Relaxed structures: CdTe

Biaxial strain was applied to CdTe in the (0001) plane. Positive strain is tensile. The atoms and the rest of the lattice relaxed, so that the only stress is the imposed one.

CdTe (P63mc), -1% biaxial strain in the (0001) plane, relaxed in PBE (VASP):
{"group": "P6_3mc", "cell": {"a": 4.629, "c": 7.722}, "sites": [["Cd", "2b", "1/3", "2/3", 0.0019], ["Te", "2b", "1/3", "2/3", 0.3731]]}

CdTe (P63mc), -1% biaxial strain in the (0001) plane, relaxed in LDA (SIESTA):
{"group": "P6_3mc", "cell": {"a": 4.507, "c": 7.525}, "sites": [["Cd", "2b", "1/3", "2/3", 0.0022], ["Te", "2b", "1/3", "2/3", 0.3728]]}

CdTe (P63mc), -2% biaxial strain in the (0001) plane, relaxed in PBE (VASP):
{"group": "P6_3mc", "cell": {"a": 4.582, "c": 7.781}, "sites": [["Cd", "2b", "1/3", "2/3", 0.0037], ["Te", "2b", "1/3", "2/3", 0.3713]]}

CdTe (P63mc), -2% biaxial strain in the (0001) plane, relaxed in PBEsol (GPAW):
{"group": "P6_3mc", "cell": {"a": 4.48, "c": 7.616}, "sites": [["Cd", "2b", "1/3", "2/3", 0.0041], ["Te", "2b", "1/3", "2/3", 0.3709]]}

CdTe (P63mc), -2% biaxial strain in the (0001) plane, relaxed in LDA (SIESTA):
{"group": "P6_3mc", "cell": {"a": 4.461, "c": 7.592}, "sites": [["Cd", "2b", "1/3", "2/3", 0.0042], ["Te", "2b", "1/3", "2/3", 0.3708]]}

CdTe (P63mc), -3% biaxial strain in the (0001) plane, relaxed in PBE (VASP):
{"group": "P6_3mc", "cell": {"a": 4.535, "c": 7.838}, "sites": [["Cd", "2b", "1/3", "2/3", 0.0054], ["Te", "2b", "1/3", "2/3", 0.3696]]}

CdTe (P63mc), -3% biaxial strain in the (0001) plane, relaxed in PBEsol (GPAW):
{"group": "P6_3mc", "cell": {"a": 4.434, "c": 7.677}, "sites": [["Cd", "2b", "1/3", "2/3", 0.006], ["Te", "2b", "1/3", "2/3", 0.369]]}

CdTe (P63mc), -3% biaxial strain in the (0001) plane, relaxed in LDA (SIESTA):
{"group": "P6_3mc", "cell": {"a": 4.416, "c": 7.658}, "sites": [["Cd", "2b", "1/3", "2/3", 0.0061], ["Te", "2b", "1/3", "2/3", 0.3689]]}

CdTe (P63mc), -3% biaxial strain in the (0001) plane, other dimensions held, relaxed in PBE (VASP):
{"group": "P6_3mc", "cell": {"a": 4.535, "c": 7.665}, "sites": [["Cd", "2b", "1/3", "2/3", 0.0035], ["Te", "2b", "1/3", "2/3", 0.3715]]}

CdTe (P63mc), -3% biaxial strain in the (0001) plane, other dimensions held, relaxed in PBEsol (GPAW):
{"group": "P6_3mc", "cell": {"a": 4.434, "c": 7.496}, "sites": [["Cd", "2b", "1/3", "2/3", 0.0038], ["Te", "2b", "1/3", "2/3", 0.3712]]}

CdTe (P63mc), -3% biaxial strain in the (0001) plane, other dimensions held, relaxed in LDA (SIESTA):
{"group": "P6_3mc", "cell": {"a": 4.416, "c": 7.461}, "sites": [["Cd", "2b", "1/3", "2/3", 0.0038], ["Te", "2b", "1/3", "2/3", 0.3712]]}
